Relaxed structures: Pb3Sn2Se2Te3

Hydrostatic pressure was applied to Pb3Sn2Se2Te3. The atoms and the lattice relaxed at each pressure.

Pb3Sn2Se2Te3 (I4mm), unstable to distortion according to a learned potential, relaxed in r2SCAN (VASP):
{"group": "I4mm", "cell": {"a": 4.475, "c": 31.903}, "sites": [["Pb", "2a", 0, 0, 0.0987], ["Pb", "2a", 0, 0, 0.6949], ["Pb", "2a", 0, 0, 0.892], ["Se", "2a", 0, 0, 0.6021], ["Se", "2a", 0, 0, 0.8002], ["Sn", "2a", 0, 0, 0.2995], ["Sn", "2a", 0, 0, 0.5005], ["Te", "2a", 0, 0, 0.0018], ["Te", "2a", 0, 0, 0.2054], ["Te", "2a", 0, 0, 0.4049]]}

Pb3Sn2Se2Te3 (I4mm), at 2 GPa, relaxed in PBE (VASP):
{"group": "I4mm", "cell": {"a": 4.443, "c": 31.451}, "sites": [["Pb", "2a", 0, 0, 0.0993], ["Pb", "2a", 0, 0, 0.697], ["Pb", "2a", 0, 0, 0.8929], ["Se", "2a", 0, 0, 0.6], ["Se", "2a", 0, 0, 0.7985], ["Sn", "2a", 0, 0, 0.301], ["Sn", "2a", 0, 0, 0.5034], ["Te", "2a", 0, 0, 0], ["Te", "2a", 0, 0, 0.2039], ["Te", "2a", 0, 0, 0.4039]]}

Pb3Sn2Se2Te3 (I4mm), at 4 GPa, relaxed in PBE (VASP):
{"group": "I4mm", "cell": {"a": 4.388, "c": 31.034}, "sites": [["Pb", "2a", 0, 0, 0.0998], ["Pb", "2a", 0, 0, 0.6975], ["Pb", "2a", 0, 0, 0.8931], ["Se", "2a", 0, 0, 0.5996], ["Se", "2a", 0, 0, 0.7978], ["Sn", "2a", 0, 0, 0.3015], ["Sn", "2a", 0, 0, 0.5041], ["Te", "2a", 0, 0, 0.2035], ["Te", "2a", 0, 0, 0.4038], ["Te", "2a", 0, 0, 0.9993]]}

Pb3Sn2Se2Te3 (I4mm), at 6 GPa, relaxed in PBE (VASP) (doubtful):
{"group": "I4mm", "cell": {"a": 4.341, "c": 30.704}, "sites": [["Pb", "2a", 0, 0, 0.1], ["Pb", "2a", 0, 0, 0.6975], ["Pb", "2a", 0, 0, 0.893], ["Se", "2a", 0, 0, 0.5994], ["Se", "2a", 0, 0, 0.7974], ["Sn", "2a", 0, 0, 0.3019], ["Sn", "2a", 0, 0, 0.5043], ["Te", "2a", 0, 0, 0.2035], ["Te", "2a", 0, 0, 0.4041], ["Te", "2a", 0, 0, 0.999]]}

Pb3Sn2Se2Te3 (I4mm), at 6 GPa, relaxed in r2SCAN (VASP):
{"group": "I4mm", "cell": {"a": 4.325, "c": 30.568}, "sites": [["Pb", "2a", 0, 0, 0.1], ["Pb", "2a", 0, 0, 0.6976], ["Pb", "2a", 0, 0, 0.8931], ["Se", "2a", 0, 0, 0.5994], ["Se", "2a", 0, 0, 0.7975], ["Sn", "2a", 0, 0, 0.3015], ["Sn", "2a", 0, 0, 0.5041], ["Te", "2a", 0, 0, 0.2036], ["Te", "2a", 0, 0, 0.4039], ["Te", "2a", 0, 0, 0.9993]]}
